Computed properties of Al4SnGeTe2 (I-4)

Al4SnGeTe2 was built from Al2GeTe (I-42d) by replacing 50% of the Ge by Sn in an ordered pattern.

How was it computed?
VASP relaxed the cell in r2SCAN, with PBE PAW potentials (Al, Ge_d, Sn_d, Te), a 500 eV cutoff, Gaussian smearing of 0.02 eV. A copy was also relaxed with the hybrid HSE06 (VASP) and PBEsol (VASP).

Computing times, on virtual CPUs of a shared Intel Xeon server
Method | k-points | One run
r2SCAN (VASP) | 6×6×6 | not given
r2SCAN (GPAW) | 6×6×6 | 3.4 min on 6 CPUs
PBEsol (VASP) | 6×6×6 | not given
MS2 (GPAW) | 6×6×6 | 6.8 min on 2 CPUs
HSE06 (VASP) | 3×3×3 | not given
One run is the wall time to compute the 8-atom cell from scratch, at fixed geometry with those k-points, plus any analysis of its bands, orbitals and charges, which differs between methods. Semilocal runs correct the energies, forces and stresses of HSE06 (VASP) for a coarse k-mesh, and a single run's time leaves them out.

Spin-orbit coupling is left out of the properties listed below, though the crystal holds Te. The HSE06 k-mesh is coarse, which can put its gap about 0.05 eV off.

What does the calculation predict?
Band gap (eV): r2SCAN gives 1.25, HSE06 gives 1.53, PBEsol gives 0.86
Formation energy (eV/atom): r2SCAN gives −0.207, HSE06 gives −0.225, PBEsol gives −0.100
Volume per atom (Å³): r2SCAN gives 28.48, HSE06 gives 28.50, PBEsol gives 28.27
Harmonic-mean electron mass (m_e): r2SCAN gives 0.223, HSE06 gives 0.204, PBEsol gives 0.155

In r2SCAN the gap is direct; the valence edge is mainly Te p and Sn p. The hybrid DD-PBE0 in the program VASP has no result, as it needs a permittivity, and no sound one was reached.

What is known of its stability?
At 0 K, the machine-learned potential MACE-MPA-0 finds no imaginary vibration in a supercell of 64 atoms. Its r2SCAN energy of mixing from Al2GeTe and Al2SnTe in the I-42d structure is +7 meV/atom.

Where are the atoms?
data_Al4SnGeTe2
_symmetry_space_group_name_H-M 'I-4'
_symmetry_Int_Tables_number 82
_cell_length_a 6.098
_cell_length_b 6.098
_cell_length_c 12.254
_cell_angle_alpha 90
_cell_angle_beta 90
_cell_angle_gamma 90
loop_
_atom_site_label
_atom_site_fract_x
_atom_site_fract_y
_atom_site_fract_z
Al1 0.2628 0.2804 0.3795
Sn1 0 0.5 0.25
Ge1 0 0 0
Te1 0.5 0 0.25
Te2 0 0 0.5